Relaxed structures: Li7SbO6

One point defect at a time was put into Li7SbO6: Li vacancy (site 3 of 3); Li interstitial. The perfect cell has 28 atoms. Its lattice was held, and the atoms relaxed.

A neutral Li vacancy (site 3 of 3) in Li7SbO6 (R3), 28-atom cell, spin-polarized, relaxed in PBEsol (VASP):
27
Lattice="0 -5.5606 0 -4.8156 2.7803 0 1.6052 2.7803 -9.6823" pbc="T T T"
Sb -3.206 0.094 -9.651
Li 0.247 -0.092 -9.28
O 0.173 -1.854 -8.553
O -1.621 0.557 -8.545
O 1.376 1.234 -8.537
Li -1.608 -1.379 -8.075
Li -0.427 1.943 -8.089
Li 0.291 -1.692 -6.64
Li -1.662 0.615 -6.594
Li -3.531 3.657 -6.614
O -1.685 -1.225 -6.093
O -0.204 1.981 -6.075
O -3.015 1.844 -5.865
Sb -1.572 -2.784 -4.852
Li -3.23 -0.05 -4.752
O -0.084 -2.104 -3.669
O -2.897 -1.779 -3.658
O -1.725 1.177 -3.616
Li -3.524 1.956 -3.269
Li -1.362 -0.649 -3.202
Li 0.13 -4.001 -3.119
Li 0.009 -2.08 -1.64
Li -2.904 -1.657 -1.607
Li -1.892 1.137 -1.639
O -1.346 -0.71 -1.251
O -3.48 2.071 -1.267
O -0.022 -3.855 -1.147

A neutral Li interstitial in Li7SbO6 (R3), 28-atom cell, spin-polarized, relaxed in PBEsol (VASP):
29
Lattice="0 -5.5606 0 -4.8156 2.7803 0 1.6052 2.7803 -9.6823" pbc="T T T"
Sb 1.45 2.855 -9.658
Li -1.959 2.742 -9.551
Li 0.133 -0.1 -9.338
O -0.069 -1.934 -8.581
O -1.817 0.796 -8.609
O -3.386 3.954 -8.573
Li -0.374 1.823 -7.967
Li -1.616 -1.043 -7.947
Li 0.131 -1.81 -6.672
Li -2.048 0.892 -6.705
Li -3.452 3.754 -6.678
O -1.714 -0.951 -6.082
O -0.297 1.852 -6.098
O -3.363 1.988 -5.878
Li -0.255 0.078 -5.157
Sb -1.741 2.836 -4.829
Li -3.338 0.059 -4.647
O -0.19 -1.965 -3.583
O -3.168 -1.739 -3.557
O -1.81 1.107 -3.584
Li -1.597 -0.681 -3.085
Li -3.598 1.967 -3.146
Li -0.04 -3.865 -3.047
Li -0.221 -1.993 -1.708
Li -1.986 1.149 -1.667
Li -3.064 -1.758 -1.638
O -1.588 -0.706 -1.159
O -3.603 1.983 -1.182
O -0.135 -3.783 -1.062
